Relaxed structures: Al4PAs3

Biaxial strain was applied to Al4PAs3 in the (001) plane. Positive strain is tensile. The atoms and the rest of the lattice relaxed, so that the only stress is the imposed one.

Al4PAs3 (P-4m2), relaxed in PBEsol+D3(BJ) (GPAW):
{"group": "P-4m2", "cell": {"a": 3.949, "c": 11.157}, "sites": [["Al", "2g", 0, 0.5, 0.1274], ["Al", "2g", 0, 0.5, 0.6182], ["As", "1a", 0, 0, 0], ["As", "2f", 0.5, 0.5, 0.2546], ["P", "1d", 0, 0, 0.5]]}

Al4PAs3 (P-4m2), +1% biaxial strain in the (001) plane, relaxed in r2SCAN (VASP):
{"group": "P-4m2", "cell": {"a": 4.018, "c": 11.135}, "sites": [["Al", "2g", 0, 0.5, 0.1273], ["Al", "2g", 0, 0.5, 0.6185], ["As", "1a", 0, 0, 0], ["As", "2f", 0.5, 0.5, 0.2545], ["P", "1d", 0, 0, 0.5]]}

Al4PAs3 (P-4m2), +1% biaxial strain in the (001) plane, relaxed in PBEsol (VASP):
{"group": "P-4m2", "cell": {"a": 4.02, "c": 11.131}, "sites": [["Al", "2g", 0, 0.5, 0.1275], ["Al", "2g", 0, 0.5, 0.6181], ["As", "1a", 0, 0, 0], ["As", "2f", 0.5, 0.5, 0.2548], ["P", "1d", 0, 0, 0.5]]}

Al4PAs3 (P-4m2), +1% biaxial strain in the (001) plane, relaxed in PBEsol+D3(BJ) (GPAW):
{"group": "P-4m2", "cell": {"a": 3.989, "c": 11.035}, "sites": [["Al", "2g", 0, 0.5, 0.1275], ["Al", "2g", 0, 0.5, 0.6181], ["As", "1a", 0, 0, 0], ["As", "2f", 0.5, 0.5, 0.2548], ["P", "1d", 0, 0, 0.5]]}

Al4PAs3 (P-4m2), +2% biaxial strain in the (001) plane, relaxed in r2SCAN (VASP):
{"group": "P-4m2", "cell": {"a": 4.057, "c": 11.024}, "sites": [["Al", "2g", 0, 0.5, 0.1274], ["Al", "2g", 0, 0.5, 0.6184], ["As", "1a", 0, 0, 0], ["As", "2f", 0.5, 0.5, 0.2546], ["P", "1d", 0, 0, 0.5]]}

Al4PAs3 (P-4m2), +2% biaxial strain in the (001) plane, relaxed in PBEsol (VASP):
{"group": "P-4m2", "cell": {"a": 4.06, "c": 11.011}, "sites": [["Al", "2g", 0, 0.5, 0.1276], ["Al", "2g", 0, 0.5, 0.6179], ["As", "1a", 0, 0, 0], ["As", "2f", 0.5, 0.5, 0.2549], ["P", "1d", 0, 0, 0.5]]}

Al4PAs3 (P-4m2), +2% biaxial strain in the (001) plane, relaxed in PBEsol+D3(BJ) (GPAW):
{"group": "P-4m2", "cell": {"a": 4.028, "c": 10.91}, "sites": [["Al", "2g", 0, 0.5, 0.1276], ["Al", "2g", 0, 0.5, 0.6179], ["As", "1a", 0, 0, 0], ["As", "2f", 0.5, 0.5, 0.2549], ["P", "1d", 0, 0, 0.5]]}

Al4PAs3 (P-4m2), +3% biaxial strain in the (001) plane, relaxed in r2SCAN (VASP):
{"group": "P-4m2", "cell": {"a": 4.097, "c": 10.909}, "sites": [["Al", "2g", 0, 0.5, 0.1275], ["Al", "2g", 0, 0.5, 0.6182], ["As", "1a", 0, 0, 0], ["As", "2f", 0.5, 0.5, 0.2547], ["P", "1d", 0, 0, 0.5]]}

Al4PAs3 (P-4m2), +3% biaxial strain in the (001) plane, relaxed in PBEsol (VASP):
{"group": "P-4m2", "cell": {"a": 4.1, "c": 10.888}, "sites": [["Al", "2g", 0, 0.5, 0.1277], ["Al", "2g", 0, 0.5, 0.6178], ["As", "1a", 0, 0, 0], ["As", "2f", 0.5, 0.5, 0.2551], ["P", "1d", 0, 0, 0.5]]}

Al4PAs3 (P-4m2), +3% biaxial strain in the (001) plane, relaxed in PBEsol+D3(BJ) (GPAW):
{"group": "P-4m2", "cell": {"a": 4.068, "c": 10.78}, "sites": [["Al", "2g", 0, 0.5, 0.1277], ["Al", "2g", 0, 0.5, 0.6177], ["As", "1a", 0, 0, 0], ["As", "2f", 0.5, 0.5, 0.2551], ["P", "1d", 0, 0, 0.5]]}

Al4PAs3 (P-4m2), +3% biaxial strain in the (001) plane, other dimensions held, relaxed in r2SCAN (VASP):
{"group": "P-4m2", "cell": {"a": 4.097, "c": 11.244}, "sites": [["Al", "2g", 0, 0.5, 0.1274], ["Al", "2g", 0, 0.5, 0.6185], ["As", "1a", 0, 0, 0], ["As", "2f", 0.5, 0.5, 0.2545], ["P", "1d", 0, 0, 0.5]]}

Al4PAs3 (P-4m2), +3% biaxial strain in the (001) plane, other dimensions held, relaxed in PBEsol (VASP):
{"group": "P-4m2", "cell": {"a": 4.1, "c": 11.247}, "sites": [["Al", "2g", 0, 0.5, 0.1275], ["Al", "2g", 0, 0.5, 0.6181], ["As", "1a", 0, 0, 0], ["As", "2f", 0.5, 0.5, 0.2548], ["P", "1d", 0, 0, 0.5]]}

Al4PAs3 (P-4m2), +3% biaxial strain in the (001) plane, other dimensions held, relaxed in PBEsol+D3(BJ) (GPAW):
{"group": "P-4m2", "cell": {"a": 4.068, "c": 11.157}, "sites": [["Al", "2g", 0, 0.5, 0.1275], ["Al", "2g", 0, 0.5, 0.6181], ["As", "1a", 0, 0, 0], ["As", "2f", 0.5, 0.5, 0.2548], ["P", "1d", 0, 0, 0.5]]}
